Zr6GaTe2 (P-62m)

This crystal was derived from Sc6FeTe2 (P-62m) by replacing Fe by Ga, then replacing Sc by Zr.

Structure relaxed by r2SCAN in the program VASP. Also run on that structure: PBE (GPAW). Relaxed separately: PBEsol (VASP) and the machine-learned potential PET-OMat-S.

Computing times, on virtual CPUs of a shared server
Method | k-points | One run
r2SCAN (VASP) | 5×5×9 | not given
r2SCAN (GPAW) | 5×5×9 | 10 min on 8 CPUs
PBEsol (VASP) | 5×5×9 | not given
SCAN (VASP) | 5×5×9 | not given
PET-OMat-S | n/a | under 1 s on 1 CPU
One run is the wall time to compute the 9-atom cell from scratch, at fixed geometry with those k-points, plus any analysis of its bands, orbitals and charges, which differs between methods.

The density of states is a broadened average over interpolated bands, and can be 20% or more from the value at the Fermi level itself. The orbitals' densities at the program's own Fermi level add up to more than the r2SCAN density of states. Two such values in three are over 10% too low, and some by half.

Property | r2SCAN | PBEsol | PET-OMat-S | PBE
Formation energy (eV/atom) | −0.699 | −0.669 | −0.605 | n/a
Volume per atom (Å³) | 21.90 | 21.23 | 21.96 | n/a
Bulk modulus (GPa) | n/a | n/a | 108 | n/a
Density of states within 0.4 eV of E_F (states/eV per atom) | 0.64 | 0.70 | n/a | 0.71

It has no band gap in r2SCAN, and the states at the Fermi level are mainly Zr d.

At 0 K, PET-OMat-S finds no imaginary vibration in a supercell of 18 atoms.

data_Zr6GaTe2
_symmetry_space_group_name_H-M 'P-62m'
_symmetry_Int_Tables_number 189
_cell_length_a 7.601
_cell_length_b 7.601
_cell_length_c 3.94
_cell_angle_alpha 90
_cell_angle_beta 90
_cell_angle_gamma 120
loop_
_atom_site_label
_atom_site_fract_x
_atom_site_fract_y
_atom_site_fract_z
Zr1 0 0.244 0.5
Zr2 0 0.5942 0
Ga1 0 0 0
Te1 0.3333 0.6667 0.5